Relaxed structures: Ca5Mg

Films of Ca5Mg with (11-20) faces were cut to different thicknesses. Each has the bulk's composition, and bare surfaces. The in-plane lattice was held at the bulk's, and all atoms relaxed.

Ca5Mg (P-6m2), relaxed in r2SCAN:
{"group": "P-6m2", "cell": {"a": 3.876, "c": 18.473}, "sites": [["Ca", "1e", "2/3", "1/3", 0], ["Ca", "2g", 0, 0, 0.1764], ["Ca", "2i", "2/3", "1/3", 0.3529], ["Mg", "1b", 0, 0, 0.5]]}

Ca5Mg (P-6m2), relaxed in PBEsol:
{"group": "P-6m2", "cell": {"a": 3.796, "c": 18.2}, "sites": [["Ca", "1e", "2/3", "1/3", 0], ["Ca", "2g", 0, 0, 0.1757], ["Ca", "2i", "2/3", "1/3", 0.3516], ["Mg", "1b", 0, 0, 0.5]]}

Ca5Mg (P-6m2), relaxed in r2SCAN+D3(BJ)-ATM:
{"group": "P-6m2", "cell": {"a": 3.847, "c": 18.372}, "sites": [["Ca", "1e", "2/3", "1/3", 0], ["Ca", "2g", 0, 0, 0.1763], ["Ca", "2i", "2/3", "1/3", 0.3527], ["Mg", "1b", 0, 0, 0.5]]}

The (11-20) surface of Ca5Mg (P-6m2), 3.8 Å film, relaxed in r2SCAN:
12
Lattice="18.4738 0 0 0 6.7139 0 0 0 14.8974" pbc="T T F"
Ca 0 3.637 6.336
Ca 3.045 0.28 6.36
Ca 15.429 0.28 6.36
Ca 6.214 3.636 6.472
Ca 12.26 3.636 6.472
Mg 9.237 1.958 7.449
Mg 9.237 5.315 7.449
Ca 6.214 0.279 8.426
Ca 12.26 0.279 8.426
Ca 3.045 3.637 8.537
Ca 15.429 3.637 8.537
Ca 0 0.28 8.561

The (11-20) surface of Ca5Mg (P-6m2), 3.8 Å film, relaxed in PBEsol:
12
Lattice="18.203 0 0 0 6.5738 0 0 0 14.8974" pbc="T T F"
Ca 0 3.561 6.335
Ca 2.98 0.274 6.361
Ca 15.223 0.274 6.361
Ca 6.09 3.56 6.469
Ca 12.113 3.56 6.469
Mg 9.102 1.917 7.449
Mg 9.102 5.204 7.449
Ca 6.09 0.273 8.429
Ca 12.113 0.273 8.429
Ca 2.98 3.561 8.536
Ca 15.223 3.561 8.536
Ca 0 0.275 8.562

The (11-20) surface of Ca5Mg (P-6m2), 3.8 Å film, relaxed in r2SCAN+D3(BJ)-ATM:
12
Lattice="18.3738 0 0 0 6.6637 0 0 0 14.8974" pbc="T T F"
Ca 3.028 0.278 6.349
Ca 15.346 0.278 6.349
Ca 0 3.61 6.325
Ca 6.173 3.609 6.454
Ca 12.201 3.609 6.454
Mg 9.187 1.943 7.449
Mg 9.187 5.275 7.449
Ca 6.173 0.277 8.443
Ca 12.201 0.277 8.443
Ca 3.028 3.61 8.548
Ca 15.346 3.61 8.548
Ca 0 0.278 8.572

The (11-20) surface of Ca5Mg (P-6m2), 5.7 Å film, relaxed in r2SCAN:
18
Lattice="18.4738 0 0 0 6.7139 0 0 0 16.7948" pbc="T T F"
Ca 3.127 0.707 6.42
Ca 15.347 0.707 6.42
Ca 6.812 3.551 6.473
Ca 11.661 3.551 6.473
Ca 0 3.688 6.473
Mg 9.237 1.043 6.814
Ca 6.311 0.192 8.397
Ca 12.163 0.192 8.397
Ca 0 0.323 8.397
Ca 3.373 4.033 8.397
Ca 15.1 4.033 8.397
Mg 9.237 5.016 8.397
Mg 9.237 1.043 9.981
Ca 6.812 3.551 10.322
Ca 11.661 3.551 10.322
Ca 0 3.688 10.322
Ca 3.127 0.707 10.375
Ca 15.347 0.707 10.375

The (11-20) surface of Ca5Mg (P-6m2), 5.7 Å film, relaxed in PBEsol:
18
Lattice="18.203 0 0 0 6.5738 0 0 0 16.7948" pbc="T T F"
Ca 3.09 0.716 6.456
Ca 15.113 0.716 6.456
Ca 6.6 3.477 6.496
Ca 11.603 3.477 6.496
Ca 0 3.583 6.5
Mg 9.102 1.045 6.815
Ca 6.221 0.187 8.397
Ca 11.982 0.187 8.397
Ca 0 0.288 8.397
Ca 3.274 3.978 8.397
Ca 14.929 3.978 8.397
Mg 9.102 4.799 8.397
Mg 9.102 1.045 9.979
Ca 3.09 0.716 10.338
Ca 15.113 0.716 10.338
Ca 6.6 3.477 10.299
Ca 11.603 3.477 10.299
Ca 0 3.583 10.295

The (11-20) surface of Ca5Mg (P-6m2), 5.7 Å film, relaxed in r2SCAN+D3(BJ)-ATM:
18
Lattice="18.3738 0 0 0 6.6637 0 0 0 16.7948" pbc="T T F"
Ca 3.091 0.62 6.394
Ca 15.283 0.62 6.394
Ca 6.79 3.563 6.45
Ca 11.583 3.563 6.45
Ca 0 3.747 6.458
Mg 9.187 1.022 6.783
Ca 6.263 0.228 8.397
Ca 12.111 0.228 8.397
Ca 0 0.414 8.397
Ca 3.364 3.925 8.397
Ca 15.009 3.925 8.397
Mg 9.187 4.988 8.397
Mg 9.187 1.022 10.012
Ca 6.79 3.563 10.345
Ca 11.583 3.563 10.345
Ca 0 3.747 10.337
Ca 3.091 0.62 10.401
Ca 15.283 0.62 10.401

The (11-20) surface of Ca5Mg (P-6m2), 7.6 Å film, relaxed in r2SCAN:
24
Lattice="18.4738 0 0 0 6.7139 0 0 0 18.6922" pbc="T T F"
Ca 3.276 0.671 6.409
Ca 15.198 0.671 6.409
Ca 0 3.365 6.374
Ca 6.415 3.502 6.4
Ca 12.059 3.502 6.4
Mg 9.237 1.909 7.748
Mg 9.237 4.926 7.943
Ca 3.205 4.057 8.389
Ca 15.269 4.057 8.389
Ca 0 6.711 8.376
Ca 6.508 0.099 8.537
Ca 11.966 0.099 8.537
Ca 6.508 3.456 10.155
Ca 11.966 3.456 10.155
Ca 3.205 0.7 10.303
Ca 15.269 0.7 10.303
Ca 0 3.354 10.316
Mg 9.237 1.569 10.749
Mg 9.237 5.266 10.944
Ca 0 0.008 12.319
Ca 6.415 0.145 12.293
Ca 12.059 0.145 12.293
Ca 3.276 4.028 12.284
Ca 15.198 4.028 12.284

The (11-20) surface of Ca5Mg (P-6m2), 7.6 Å film, relaxed in PBEsol:
24
Lattice="18.203 0 0 0 6.5738 0 0 0 18.6922" pbc="T T F"
Ca 3.183 0.559 6.443
Ca 15.02 0.559 6.443
Ca 0 3.703 6.399
Ca 6.298 3.402 6.454
Ca 11.905 3.402 6.454
Mg 9.102 1.691 7.573
Mg 9.102 4.714 8.096
Ca 0 0.409 8.407
Ca 3.151 3.87 8.418
Ca 15.052 3.87 8.418
Ca 6.369 0.057 8.533
Ca 11.834 0.057 8.533
Ca 6.369 3.344 10.159
Ca 11.834 3.344 10.159
Ca 3.151 0.583 10.274
Ca 15.052 0.583 10.274
Ca 0 3.696 10.285
Mg 9.102 1.427 10.597
Mg 9.102 4.978 11.119
Ca 6.298 0.115 12.238
Ca 11.905 0.115 12.238
Ca 3.183 3.846 12.25
Ca 15.02 3.846 12.25
Ca 0 0.417 12.293

The (11-20) surface of Ca5Mg (P-6m2), 7.6 Å film, relaxed in r2SCAN+D3(BJ)-ATM:
24
Lattice="18.3738 0 0 0 6.6637 0 0 0 18.6922" pbc="T T F"
Ca 3.255 0.609 6.397
Ca 15.119 0.609 6.397
Ca 0 3.38 6.356
Ca 6.37 3.506 6.396
Ca 12.004 3.506 6.396
Mg 9.187 1.905 7.727
Mg 9.187 4.909 7.967
Ca 0 0.034 8.375
Ca 3.182 3.97 8.392
Ca 15.192 3.97 8.392
Ca 6.465 0.128 8.54
Ca 11.909 0.128 8.54
Ca 6.465 3.46 10.152
Ca 11.909 3.46 10.152
Ca 3.182 0.638 10.301
Ca 15.192 0.638 10.301
Ca 0 3.366 10.317
Mg 9.187 1.578 10.726
Mg 9.187 5.237 10.965
Ca 0 0.048 12.336
Ca 6.37 0.174 12.296
Ca 12.004 0.174 12.296
Ca 3.255 3.941 12.295
Ca 15.119 3.941 12.295
